Relaxed structures: NbRh

Films of NbRh with (001) faces were cut to different thicknesses. Each has the bulk's composition, and bare surfaces. The in-plane lattice was held at the bulk's, and all atoms relaxed.

NbRh (Pmma), relaxed in PBEsol:
{"group": "Pmma", "cell": {"a": 13.6, "b": 2.824, "c": 4.793}, "sites": [["Nb", "2e", 0.25, 0, 0.0423], ["Nb", "4i", 0.0844, 0, 0.67], ["Rh", "2f", 0.25, 0.5, 0.5328], ["Rh", "4j", 0.0829, 0.5, 0.1721]]}

The (001) surface of NbRh (Pmma), 4.8 Å film, relaxed in PBEsol:
12
Lattice="13.6002 0 0 0 2.8238 0 0 0 17.3866" pbc="T T F"
Nb 1.133 0 7.395
Nb 5.667 0 7.395
Nb 10.2 0 7.396
Rh 3.4 1.412 7.759
Rh 7.933 1.412 7.76
Rh 12.467 1.412 7.76
Rh 1.133 1.412 9.626
Rh 5.667 1.412 9.626
Rh 10.2 1.412 9.627
Nb 3.4 0 9.99
Nb 7.934 0 9.991
Nb 12.467 0 9.991

The (001) surface of NbRh (Pmma), 4.8 Å film, relaxed in r2SCAN:
12
Lattice="13.6891 0 0 0 2.8434 0 0 0 17.3866" pbc="T T F"
Nb 1.141 0 7.395
Nb 5.704 0 7.395
Nb 10.267 0 7.392
Rh 3.422 1.422 7.756
Rh 7.986 1.422 7.753
Rh 12.548 1.422 7.753
Rh 1.141 1.422 9.633
Rh 5.704 1.422 9.633
Rh 10.267 1.422 9.631
Nb 3.422 0 9.994
Nb 7.985 0 9.992
Nb 12.548 0 9.992

The (001) surface of NbRh (Pmma), 9.6 Å film, relaxed in PBEsol:
24
Lattice="13.6002 0 0 0 2.8238 0 0 0 22.1794" pbc="T T F"
Nb 10.2 0 6.754
Rh 7.95 1.412 7.302
Rh 12.45 1.412 7.302
Nb 1.164 0 7.847
Nb 5.637 0 7.847
Rh 3.4 1.412 8.392
Rh 10.2 1.412 8.996
Nb 7.992 0 9.594
Nb 12.408 0 9.594
Rh 1.093 1.412 10.163
Rh 5.707 1.412 10.163
Nb 3.4 0 10.679
Nb 10.2 0 11.5
Rh 7.893 1.412 12.017
Rh 12.507 1.412 12.017
Nb 1.192 0 12.585
Nb 5.608 0 12.585
Rh 3.4 1.412 13.184
Rh 10.2 1.412 13.787
Nb 7.964 0 14.332
Nb 12.437 0 14.332
Rh 1.15 1.412 14.877
Rh 5.65 1.412 14.877
Nb 3.4 0 15.426

The (001) surface of NbRh (Pmma), 9.6 Å film, relaxed in r2SCAN (doubtful):
24
Lattice="13.6891 0 0 0 2.8434 0 0 0 22.1794" pbc="T T F"
Nb 1.141 0 7.306
Nb 5.703 0 7.306
Nb 10.267 0 7.306
Rh 3.422 1.422 7.74
Rh 7.985 1.422 7.739
Rh 12.549 1.422 7.739
Rh 1.141 1.422 9.577
Rh 5.704 1.422 9.577
Rh 10.267 1.422 9.577
Nb 3.422 0 10.059
Nb 7.985 0 10.059
Nb 12.549 0 10.059
Nb 1.141 0 12.121
Nb 5.704 0 12.121
Nb 10.267 0 12.12
Rh 3.422 1.422 12.603
Rh 7.986 1.422 12.602
Rh 12.548 1.422 12.602
Rh 1.141 1.422 14.44
Rh 5.704 1.422 14.44
Rh 10.267 1.422 14.44
Nb 3.422 0 14.874
Nb 7.986 0 14.873
Nb 12.548 0 14.873

The (001) surface of NbRh (Pmma), 14.4 Å film, relaxed in PBEsol:
36
Lattice="13.6002 0 0 0 2.8238 0 0 0 26.9721" pbc="T T F"
Nb 10.2 0 6.709
Rh 7.931 1.412 7.254
Rh 12.47 1.412 7.254
Nb 1.181 0 7.883
Nb 5.619 0 7.883
Rh 3.4 1.412 8.469
Rh 10.2 1.412 8.934
Nb 7.963 0 9.539
Nb 12.438 0 9.539
Rh 1.11 1.412 10.207
Rh 5.691 1.412 10.207
Nb 3.4 0 10.775
Nb 10.2 0 11.372
Rh 7.907 1.412 11.949
Rh 12.493 1.412 11.949
Nb 1.172 0 12.645
Nb 5.628 0 12.645
Rh 3.4 1.412 13.285
Rh 10.2 1.412 13.687
Nb 7.972 0 14.327
Nb 12.429 0 14.327
Rh 1.107 1.412 15.023
Rh 5.693 1.412 15.023
Nb 3.4 0 15.6
Nb 10.2 0 16.198
Rh 7.91 1.412 16.765
Rh 12.491 1.412 16.765
Nb 1.163 0 17.433
Nb 5.638 0 17.433
Rh 3.4 1.412 18.038
Rh 10.2 1.412 18.503
Nb 7.981 0 19.089
Nb 12.419 0 19.089
Rh 1.131 1.412 19.718
Rh 5.67 1.412 19.718
Nb 3.4 0 20.263

The (001) surface of NbRh (Pmma), 14.4 Å film, relaxed in r2SCAN:
36
Lattice="13.6891 0 0 0 2.8434 0 0 0 26.9721" pbc="T T F"
Nb 10.267 0 6.692
Rh 7.98 1.422 7.232
Rh 12.554 1.422 7.232
Nb 1.197 0 7.832
Nb 5.648 0 7.832
Rh 3.422 1.422 8.411
Rh 10.267 1.422 8.923
Nb 8.022 0 9.525
Nb 12.512 0 9.525
Rh 1.115 1.422 10.17
Rh 5.73 1.422 10.17
Nb 3.422 0 10.724
Nb 10.267 0 11.389
Rh 7.954 1.422 11.946
Rh 12.58 1.422 11.946
Nb 1.185 0 12.629
Nb 5.66 0 12.629
Rh 3.422 1.422 13.265
Rh 10.267 1.422 13.707
Nb 8.029 0 14.344
Nb 12.504 0 14.344
Rh 1.109 1.422 15.026
Rh 5.736 1.422 15.026
Nb 3.422 0 15.583
Nb 10.267 0 16.248
Rh 7.959 1.422 16.802
Rh 12.574 1.422 16.802
Nb 1.178 0 17.447
Nb 5.667 0 17.447
Rh 3.422 1.422 18.049
Rh 10.267 1.422 18.561
Nb 8.041 0 19.14
Nb 12.492 0 19.14
Rh 1.135 1.422 19.74
Rh 5.71 1.422 19.74
Nb 3.422 0 20.28
